Relaxed structures: W2Mo2S2Te5Se

Biaxial strain was applied to W2Mo2S2Te5Se in the (001) plane. Positive strain is tensile. Indices refer to the conventional cell of the ordered crystal (Cm). The atoms and the rest of the lattice relaxed, so that the only stress is the imposed one.

W2Mo2S2Te5Se (Cm), -1.5% biaxial strain in the (001) plane, relaxed in HSE06+D3 (VASP):
{"group": "Cm", "cell": {"a": 11.456, "b": 6.632, "c": 8.188, "beta": 119.46}, "sites": [["Mo", "4b", 0.4172, 0.2524, 0.994], ["S", "4b", 0.0088, 0.2512, 0.7879], ["Se", "2a", 0.4095, 0.5, 0.2188], ["Te", "2a", 0.2389, 0.5, 0.7292], ["Te", "2a", 0.2395, 0, 0.7332], ["Te", "2a", 0.4204, 0, 0.2507], ["Te", "4b", 0.176, 0.2503, 0.2619], ["W", "2a", 0.1597, 0, 0.9918], ["W", "2a", 0.1626, 0.5, 0.9928]]}

W2Mo2S2Te5Se (Cm), -1.5% biaxial strain in the (001) plane, relaxed in rev-vdW-DF2 (VASP):
{"group": "Cm", "cell": {"a": 11.595, "b": 6.713, "c": 8.202, "beta": 120.05}, "sites": [["Mo", "4b", 0.0824, 0.2523, 0.0057], ["S", "4b", 0.4932, 0.2515, 0.216], ["Se", "2a", 0.0886, 0.5, 0.7772], ["Te", "2a", 0.0781, 0, 0.7453], ["Te", "2a", 0.2631, 0.5, 0.2747], ["Te", "2a", 0.2631, 0, 0.2714], ["Te", "4b", 0.3211, 0.2504, 0.7335], ["W", "2a", 0.3378, 0.5, 0.0078], ["W", "2a", 0.3412, 0, 0.0092]]}

W2Mo2S2Te5Se (Cm), -1.5% biaxial strain in the (001) plane, relaxed in r2SCAN+D3(BJ) (VASP):
{"group": "Cm", "cell": {"a": 11.598, "b": 6.709, "c": 8.191, "beta": 119.99}, "sites": [["Mo", "4b", 0.0825, 0.2525, 0.0059], ["S", "4b", 0.4918, 0.2514, 0.2134], ["Se", "2a", 0.0901, 0.5, 0.7802], ["Te", "2a", 0.0793, 0, 0.7478], ["Te", "2a", 0.262, 0, 0.2688], ["Te", "2a", 0.2623, 0.5, 0.2725], ["Te", "4b", 0.3224, 0.2504, 0.736], ["W", "2a", 0.3376, 0.5, 0.0074], ["W", "2a", 0.3408, 0, 0.0087]]}

W2Mo2S2Te5Se (Cm), +1.5% biaxial strain in the (001) plane, relaxed in HSE06+D3 (VASP):
{"group": "Cm", "cell": {"a": 11.805, "b": 6.834, "c": 8.126, "beta": 120.68}, "sites": [["Mo", "4b", 0.418, 0.2534, 0.9941], ["S", "4b", 0.0092, 0.2514, 0.7883], ["Se", "2a", 0.4087, 0.5, 0.2177], ["Te", "2a", 0.2388, 0.5, 0.7293], ["Te", "2a", 0.2401, 0, 0.7348], ["Te", "2a", 0.4191, 0, 0.2484], ["Te", "4b", 0.1765, 0.2504, 0.2623], ["W", "2a", 0.1585, 0, 0.9915], ["W", "2a", 0.1622, 0.5, 0.9927]]}

W2Mo2S2Te5Se (Cm), +1.5% biaxial strain in the (001) plane, relaxed in rev-vdW-DF2 (VASP):
{"group": "Cm", "cell": {"a": 11.948, "b": 6.918, "c": 8.125, "beta": 121.27}, "sites": [["Mo", "4b", 0.4185, 0.2533, 0.9945], ["S", "4b", 0.0072, 0.2517, 0.7839], ["Se", "2a", 0.4105, 0.5, 0.2222], ["Te", "2a", 0.2371, 0.5, 0.7251], ["Te", "2a", 0.2376, 0, 0.7299], ["Te", "2a", 0.4204, 0, 0.2529], ["Te", "4b", 0.1793, 0.2504, 0.2674], ["W", "2a", 0.1573, 0, 0.9902], ["W", "2a", 0.1617, 0.5, 0.992]]}

W2Mo2S2Te5Se (Cm), +1.5% biaxial strain in the (001) plane, relaxed in r2SCAN+D3(BJ) (VASP):
{"group": "Cm", "cell": {"a": 11.951, "b": 6.914, "c": 8.128, "beta": 121.18}, "sites": [["Mo", "4b", 0.4183, 0.2534, 0.9943], ["S", "4b", 0.0087, 0.2516, 0.7869], ["Se", "2a", 0.409, 0.5, 0.2189], ["Te", "2a", 0.2379, 0.5, 0.7276], ["Te", "2a", 0.2387, 0, 0.733], ["Te", "2a", 0.4192, 0, 0.2498], ["Te", "4b", 0.178, 0.2504, 0.2644], ["W", "2a", 0.1578, 0, 0.9909], ["W", "2a", 0.162, 0.5, 0.9925]]}

W2Mo2S2Te5Se (Cm), +3% biaxial strain in the (001) plane, relaxed in HSE06+D3 (VASP):
{"group": "Cm", "cell": {"a": 11.98, "b": 6.935, "c": 8.095, "beta": 121.3}, "sites": [["Mo", "4b", 0.0817, 0.2538, 0.0058], ["S", "4b", 0.4907, 0.2515, 0.2117], ["Se", "2a", 0.0916, 0.5, 0.7826], ["Te", "2a", 0.0815, 0, 0.7524], ["Te", "2a", 0.2598, 0, 0.2647], ["Te", "2a", 0.2612, 0.5, 0.2708], ["Te", "4b", 0.3232, 0.2503, 0.7373], ["W", "2a", 0.3379, 0.5, 0.0073], ["W", "2a", 0.3421, 0, 0.0087]]}

W2Mo2S2Te5Se (Cm), +3% biaxial strain in the (001) plane, relaxed in rev-vdW-DF2 (VASP):
{"group": "Cm", "cell": {"a": 12.125, "b": 7.02, "c": 8.086, "beta": 121.89}, "sites": [["Mo", "4b", 0.4189, 0.2537, 0.9947], ["S", "4b", 0.0073, 0.2519, 0.7836], ["Se", "2a", 0.4102, 0.5, 0.2223], ["Te", "2a", 0.2372, 0.5, 0.7247], ["Te", "2a", 0.2379, 0, 0.7303], ["Te", "2a", 0.4197, 0, 0.2523], ["Te", "4b", 0.1797, 0.2504, 0.268], ["W", "2a", 0.1566, 0, 0.9897], ["W", "2a", 0.1615, 0.5, 0.9919]]}

W2Mo2S2Te5Se (Cm), +3% biaxial strain in the (001) plane, relaxed in r2SCAN+D3(BJ) (VASP):
{"group": "Cm", "cell": {"a": 12.128, "b": 7.016, "c": 8.097, "beta": 121.79}, "sites": [["Mo", "4b", 0.4187, 0.2539, 0.9945], ["S", "4b", 0.0088, 0.2518, 0.7868], ["Se", "2a", 0.4087, 0.5, 0.2188], ["Te", "2a", 0.2379, 0.5, 0.7275], ["Te", "2a", 0.239, 0, 0.7336], ["Te", "2a", 0.4185, 0, 0.249], ["Te", "4b", 0.1783, 0.2504, 0.2648], ["W", "2a", 0.1571, 0, 0.9906], ["W", "2a", 0.1619, 0.5, 0.9925]]}

W2Mo2S2Te5Se (Cm), +3% biaxial strain in the (001) plane, other dimensions held, relaxed in HSE06+D3 (VASP):
{"group": "Cm", "cell": {"a": 11.98, "b": 6.935, "c": 8.221, "beta": 120.81}, "sites": [["Mo", "4b", 0.4182, 0.2539, 0.994], ["S", "4b", 0.0109, 0.2513, 0.7929], ["Se", "2a", 0.4069, 0.5, 0.2129], ["Te", "2a", 0.24, 0.5, 0.7337], ["Te", "2a", 0.2419, 0, 0.7402], ["Te", "2a", 0.4173, 0, 0.2428], ["Te", "4b", 0.1749, 0.2503, 0.2578], ["W", "2a", 0.1583, 0, 0.9919], ["W", "2a", 0.1622, 0.5, 0.993]]}

W2Mo2S2Te5Se (Cm), +3% biaxial strain in the (001) plane, other dimensions held, relaxed in rev-vdW-DF2 (VASP):
{"group": "Cm", "cell": {"a": 12.125, "b": 7.02, "c": 8.227, "beta": 121.39}, "sites": [["Mo", "4b", 0.4187, 0.2539, 0.9943], ["S", "4b", 0.0091, 0.2516, 0.7889], ["Se", "2a", 0.4087, 0.5, 0.2171], ["Te", "2a", 0.2382, 0.5, 0.7294], ["Te", "2a", 0.2395, 0, 0.7354], ["Te", "2a", 0.4186, 0, 0.247], ["Te", "4b", 0.1777, 0.2503, 0.2628], ["W", "2a", 0.1572, 0, 0.9906], ["W", "2a", 0.1617, 0.5, 0.9924]]}

W2Mo2S2Te5Se (Cm), +3% biaxial strain in the (001) plane, other dimensions held, relaxed in r2SCAN+D3(BJ) (VASP):
{"group": "Cm", "cell": {"a": 12.128, "b": 7.016, "c": 8.223, "beta": 121.33}, "sites": [["Mo", "4b", 0.4185, 0.254, 0.9942], ["S", "4b", 0.0104, 0.2516, 0.7915], ["Se", "2a", 0.4073, 0.5, 0.2142], ["Te", "2a", 0.2389, 0.5, 0.7317], ["Te", "2a", 0.2405, 0, 0.7381], ["Te", "2a", 0.4175, 0, 0.2443], ["Te", "4b", 0.1765, 0.2504, 0.2601], ["W", "2a", 0.1576, 0, 0.9913], ["W", "2a", 0.162, 0.5, 0.9929]]}
